Crystal record: BaYMn2O5 (P4/mmm)

The starting structure is Materials Project mp-18850.

We optimised the atoms and lattice with plane-wave PBEsol in VASP, keeping the symmetry. We then ran r2SCAN (VASP) on the result. For comparison we relaxed it with the machine-learned potential PET-OMat-S.

Computing times, on virtual CPUs of a shared server
Method | k-points | One run
PBEsol (VASP) | 9×9×5 | 4.6 min on 2 CPUs
r2SCAN (VASP) | 9×9×5 | 5.9 min on 4 CPUs
PET-OMat-S | n/a | under 1 s on 1 CPU
One run is the wall time to compute the 9-atom cell from scratch, at fixed geometry with those k-points, plus any analysis of its bands, orbitals and charges, which differs between methods.

A machine-learned potential finds that this structure, once disturbed, distorts and gains at least 7 meV per atom. The density of states is a broadened average over interpolated bands, and can be 20% or more from the value at the Fermi level itself. PBEsol often misses the gap of magnetic compounds like this one. The formation energy's elemental references include antiferromagnetic fcc Mn. Bulk BaYMn2O5 was computed with parallel spins. At its relaxed geometry under PBEsol, one antiparallel start ends about 70 meV per magnetic atom lower, so the moment, gap and stability given are not the ground state's.

{"space_group": "P4/mmm (No. 123)", "abc_angstrom": [3.876, 3.876, 7.383], "angles": [90, 90, 90], "sites": [["O", "1c", 0.5, 0.5, 0], ["O", "4i", 0, 0.5, 0.3073], ["Mn", "2h", 0.5, 0.5, 0.2741], ["Y", "1b", 0, 0, 0.5], ["Ba", "1a", 0, 0, 0]]}

At 0 K, PET-OMat-S finds it unstable, with imaginary vibration in a supercell of 36 atoms (down to 320i cm⁻¹).

Formation energy (eV/atom): PBEsol gives −2.504
Spin moment per atom (μB): PBEsol gives 0.88, r2SCAN gives 0.97
Volume per atom (Å³): PBEsol gives 12.33, PET-OMat-S gives 13.73
Bulk modulus (GPa): PET-OMat-S gives 114
Density of states at E_F (states/eV per atom): PBEsol gives 0.29, r2SCAN gives 0.15

It has no band gap in PBEsol, and the states at the Fermi level are mainly Mn d.